Relaxed structures: Ti2NbTe4

In Ti2NbTe4, every Ti atom was replaced by Mn or Sn. Each began in the structure of Ti2NbTe4, and the atoms and the lattice relaxed within its symmetry.

Ti2NbTe4 (C2/m), spin-polarized, unstable to distortion according to a learned potential, relaxed in r2SCAN (VASP):
{"group": "C2/m", "cell": {"a": 14.6, "b": 3.865, "c": 7.055, "beta": 117.95}, "sites": [["Nb", "2a", 0, 0, 0], ["Te", "4i", 0.1096, 0, 0.4517], ["Te", "4i", 0.138, 0.5, 0.9703], ["Ti", "4i", 0.2492, 0.5, 0.7002]]}

Mn2NbTe4 (C2/m), spin-polarized, unstable to distortion according to a learned potential, relaxed in PBEsol (GPAW):
{"group": "C2/m", "cell": {"a": 13.812, "b": 3.776, "c": 6.942, "beta": 119.08}, "sites": [["Mn", "4i", 0.2467, 0, 0.282], ["Nb", "2a", 0, 0, 0], ["Te", "4i", 0.1146, 0, 0.4574], ["Te", "4i", 0.1369, 0.5, 0.9583]]}

Sn2NbTe4 (C2/m), unstable to distortion according to a learned potential, relaxed in PBEsol (GPAW):
{"group": "C2/m", "cell": {"a": 15.539, "b": 3.902, "c": 7.47, "beta": 115.37}, "sites": [["Nb", "2a", 0, 0, 0], ["Sn", "4i", 0.2353, 0.5, 0.6935], ["Te", "4i", 0.0911, 0, 0.41], ["Te", "4i", 0.1218, 0.5, 0.9661]]}

Sn2NbTe4 (C2/m), held on the lattice of Ti2NbTe4, relaxed in r2SCAN (VASP):
{"group": "C2/m", "cell": {"a": 14.599, "b": 3.865, "c": 7.053, "beta": 117.94}, "sites": [["Nb", "2a", 0, 0, 0], ["Sn", "4i", 0.2467, 0.5, 0.7002], ["Te", "4i", 0.0855, 0, 0.432], ["Te", "4i", 0.1247, 0.5, 0.9509]]}

Sn2NbTe4 (C2/m), held on the lattice of Ti2NbTe4, relaxed in PBEsol (GPAW):
{"group": "C2/m", "cell": {"a": 14.276, "b": 3.658, "c": 6.969, "beta": 117.88}, "sites": [["Nb", "2a", 0, 0, 0], ["Sn", "4i", 0.2478, 0, 0.3038], ["Te", "4i", 0.0797, 0, 0.4318], ["Te", "4i", 0.1267, 0.5, 0.9379]]}
